Relaxed structures: CsNa2As

In CsNa2As, every As atom was replaced by P, Sb or Bi. Each began in the structure of CsNa2As, and the atoms and the lattice relaxed within its symmetry.

CsNa2As (R3m), relaxed in HSE06 (VASP):
{"group": "R3m", "cell": {"a": 5.108, "c": 19.752}, "sites": [["As", "3a", 0, 0, 0.8066], ["Cs", "3a", 0, 0, 0.0007], ["Na", "3a", 0, 0, 0.1778], ["Na", "3a", 0, 0, 0.4711]]}

CsNa2As (R3m), relaxed in PBEsol (VASP):
{"group": "R3m", "cell": {"a": 5.084, "c": 19.362}, "sites": [["As", "3a", 0, 0, 0.8049], ["Cs", "3a", 0, 0, 0.0009], ["Na", "3a", 0, 0, 0.1809], ["Na", "3a", 0, 0, 0.4695]]}

CsNa2P (R3m), relaxed in HSE06 (VASP):
{"group": "R3m", "cell": {"a": 4.986, "c": 19.449}, "sites": [["Cs", "3a", 0, 0, 0.0007], ["Na", "3a", 0, 0, 0.1775], ["Na", "3a", 0, 0, 0.4708], ["P", "3a", 0, 0, 0.8073]]}

CsNa2P (R3m), relaxed in PBEsol (VASP):
{"group": "R3m", "cell": {"a": 4.96, "c": 19.086}, "sites": [["Cs", "3a", 0, 0, 0.0011], ["Na", "3a", 0, 0, 0.1806], ["Na", "3a", 0, 0, 0.4689], ["P", "3a", 0, 0, 0.8057]]}

CsNa2Sb (R3m), relaxed in HSE06 (VASP):
{"group": "R3m", "cell": {"a": 5.41, "c": 20.411}, "sites": [["Cs", "3a", 0, 0, 0.9988], ["Na", "3a", 0, 0, 0.5276], ["Na", "3a", 0, 0, 0.8223], ["Sb", "3a", 0, 0, 0.195]]}

CsNa2Sb (R3m), relaxed in PBEsol (VASP):
{"group": "R3m", "cell": {"a": 5.378, "c": 19.939}, "sites": [["Cs", "3a", 0, 0, 0.0014], ["Na", "3a", 0, 0, 0.1807], ["Na", "3a", 0, 0, 0.4711], ["Sb", "3a", 0, 0, 0.8031]]}

CsNa2Bi (R3m), relaxed in PBEsol (VASP):
{"group": "R3m", "cell": {"a": 5.474, "c": 20.177}, "sites": [["Bi", "3a", 0, 0, 0.8021], ["Cs", "3a", 0, 0, 0.0009], ["Na", "3a", 0, 0, 0.1815], ["Na", "3a", 0, 0, 0.4718]]}

CsNa2Bi (R3m), relaxed in r2SCAN (VASP):
{"group": "R3m", "cell": {"a": 5.497, "c": 20.732}, "sites": [["Bi", "3a", 0, 0, 0.1954], ["Cs", "3a", 0, 0, 0.9988], ["Na", "3a", 0, 0, 0.5274], ["Na", "3a", 0, 0, 0.822]]}

CsNa2P (R3m), held on the lattice of CsNa2As, relaxed in HSE06 (VASP):
{"group": "R3m", "cell": {"a": 5.108, "c": 19.749}, "sites": [["Cs", "3a", 0, 0, 0.9996], ["Na", "3a", 0, 0, 0.1748], ["Na", "3a", 0, 0, 0.4731], ["P", "3a", 0, 0, 0.8089]]}

CsNa2P (R3m), held on the lattice of CsNa2As, relaxed in PBEsol (VASP):
{"group": "R3m", "cell": {"a": 5.084, "c": 19.362}, "sites": [["Cs", "3a", 0, 0, 0], ["Na", "3a", 0, 0, 0.178], ["Na", "3a", 0, 0, 0.471], ["P", "3a", 0, 0, 0.8073]]}

CsNa2P (R3m), held on the lattice of CsNa2As, relaxed in r2SCAN (VASP):
{"group": "R3m", "cell": {"a": 5.095, "c": 19.805}, "sites": [["Cs", "3a", 0, 0, 0.0001], ["Na", "3a", 0, 0, 0.5267], ["Na", "3a", 0, 0, 0.8255], ["P", "3a", 0, 0, 0.1914]]}
